Relaxed structures: MnRhCoSi

In MnRhCoSi, every Mn atom was replaced by Fe or Re. Each began in the structure of MnRhCoSi, and the atoms and the lattice relaxed within its symmetry.

MnRhCoSi (F-43m), spin-polarized, relaxed in OFR2 (VASP):
{"group": "F-43m", "cell": {"a": 5.768}, "sites": [["Co", "4c", 0.25, 0.25, 0.25], ["Mn", "4a", 0, 0, 0], ["Rh", "4d", 0.25, 0.25, 0.75], ["Si", "4b", 0, 0, 0.5]]}

MnRhCoSi (F-43m), spin-polarized, relaxed in HSE06 (our DFT code):
{"group": "F-43m", "cell": {"a": 5.83}, "sites": [["Co", "4c", 0.25, 0.25, 0.25], ["Mn", "4a", 0, 0, 0], ["Rh", "4d", 0.25, 0.25, 0.75], ["Si", "4b", 0, 0, 0.5]]}

MnRhCoSi (F-43m), spin-polarized, relaxed in HISS (our DFT code):
{"group": "F-43m", "cell": {"a": 5.841}, "sites": [["Co", "4c", 0.25, 0.25, 0.25], ["Mn", "4a", 0, 0, 0], ["Rh", "4d", 0.25, 0.25, 0.75], ["Si", "4b", 0, 0, 0.5]]}

FeRhCoSi (F-43m), spin-polarized, relaxed in r2SCAN (our DFT code):
{"group": "F-43m", "cell": {"a": 5.795}, "sites": [["Co", "4c", 0.25, 0.25, 0.25], ["Fe", "4a", 0, 0, 0], ["Rh", "4d", 0.25, 0.25, 0.75], ["Si", "4b", 0, 0, 0.5]]}

FeRhCoSi (F-43m), spin-polarized, relaxed in PBEsol (our DFT code):
{"group": "F-43m", "cell": {"a": 5.733}, "sites": [["Co", "4c", 0.25, 0.25, 0.25], ["Fe", "4a", 0, 0, 0], ["Rh", "4d", 0.25, 0.25, 0.75], ["Si", "4b", 0, 0, 0.5]]}

FeRhCoSi (F-43m), spin-polarized, relaxed in OFR2 (VASP):
{"group": "F-43m", "cell": {"a": 5.754}, "sites": [["Co", "4c", 0.25, 0.25, 0.25], ["Fe", "4a", 0, 0, 0], ["Rh", "4d", 0.25, 0.25, 0.75], ["Si", "4b", 0, 0, 0.5]]}

FeRhCoSi (F-43m), spin-polarized, relaxed in HSE06 (our DFT code):
{"group": "F-43m", "cell": {"a": 5.826}, "sites": [["Co", "4c", 0.25, 0.25, 0.25], ["Fe", "4a", 0, 0, 0], ["Rh", "4d", 0.25, 0.25, 0.75], ["Si", "4b", 0, 0, 0.5]]}

FeRhCoSi (F-43m), spin-polarized, relaxed in HISS (our DFT code):
{"group": "F-43m", "cell": {"a": 5.813}, "sites": [["Co", "4c", 0.25, 0.25, 0.25], ["Fe", "4a", 0, 0, 0], ["Rh", "4d", 0.25, 0.25, 0.75], ["Si", "4b", 0, 0, 0.5]]}

ReRhCoSi (F-43m), spin-polarized, unstable to distortion according to a learned potential, relaxed in PBEsol (our DFT code):
{"group": "F-43m", "cell": {"a": 5.895}, "sites": [["Co", "4c", 0.25, 0.25, 0.25], ["Re", "4a", 0, 0, 0], ["Rh", "4d", 0.25, 0.25, 0.75], ["Si", "4b", 0, 0, 0.5]]}

ReRhCoSi (F-43m), spin-polarized, unstable to distortion according to a learned potential, relaxed in OFR2 (VASP):
{"group": "F-43m", "cell": {"a": 5.906}, "sites": [["Co", "4c", 0.25, 0.25, 0.25], ["Re", "4a", 0, 0, 0], ["Rh", "4d", 0.25, 0.25, 0.75], ["Si", "4b", 0, 0, 0.5]]}

ReRhCoSi (F-43m), spin-polarized, unstable to distortion according to a learned potential, relaxed in HSE06 (our DFT code):
{"group": "F-43m", "cell": {"a": 5.989}, "sites": [["Co", "4c", 0.25, 0.25, 0.25], ["Re", "4a", 0, 0, 0], ["Rh", "4d", 0.25, 0.25, 0.75], ["Si", "4b", 0, 0, 0.5]]}

ReRhCoSi (F-43m), spin-polarized, unstable to distortion according to a learned potential, relaxed in HISS (our DFT code):
{"group": "F-43m", "cell": {"a": 5.975}, "sites": [["Co", "4c", 0.25, 0.25, 0.25], ["Re", "4a", 0, 0, 0], ["Rh", "4d", 0.25, 0.25, 0.75], ["Si", "4b", 0, 0, 0.5]]}

ReRhCoSi (F-43m), held on the lattice of MnRhCoSi, spin-polarized, relaxed in r2SCAN (our DFT code):
{"group": "F-43m", "cell": {"a": 5.796}, "sites": [["Co", "4c", 0.25, 0.25, 0.25], ["Re", "4a", 0, 0, 0], ["Rh", "4d", 0.25, 0.25, 0.75], ["Si", "4b", 0, 0, 0.5]]}

ReRhCoSi (F-43m), held on the lattice of MnRhCoSi, spin-polarized, relaxed in PBEsol (our DFT code):
{"group": "F-43m", "cell": {"a": 5.76}, "sites": [["Co", "4c", 0.25, 0.25, 0.25], ["Re", "4a", 0, 0, 0], ["Rh", "4d", 0.25, 0.25, 0.75], ["Si", "4b", 0, 0, 0.5]]}

ReRhCoSi (F-43m), held on the lattice of MnRhCoSi, spin-polarized, relaxed in OFR2 (VASP):
{"group": "F-43m", "cell": {"a": 5.768}, "sites": [["Co", "4c", 0.25, 0.25, 0.25], ["Re", "4a", 0, 0, 0], ["Rh", "4d", 0.25, 0.25, 0.75], ["Si", "4b", 0, 0, 0.5]]}

ReRhCoSi (F-43m), held on the lattice of MnRhCoSi, spin-polarized, relaxed in HSE06 (our DFT code):
{"group": "F-43m", "cell": {"a": 5.83}, "sites": [["Co", "4c", 0.25, 0.25, 0.25], ["Re", "4a", 0, 0, 0], ["Rh", "4d", 0.25, 0.25, 0.75], ["Si", "4b", 0, 0, 0.5]]}

ReRhCoSi (F-43m), held on the lattice of MnRhCoSi, spin-polarized, relaxed in HISS (our DFT code):
{"group": "F-43m", "cell": {"a": 5.841}, "sites": [["Co", "4c", 0.25, 0.25, 0.25], ["Re", "4a", 0, 0, 0], ["Rh", "4d", 0.25, 0.25, 0.75], ["Si", "4b", 0, 0, 0.5]]}
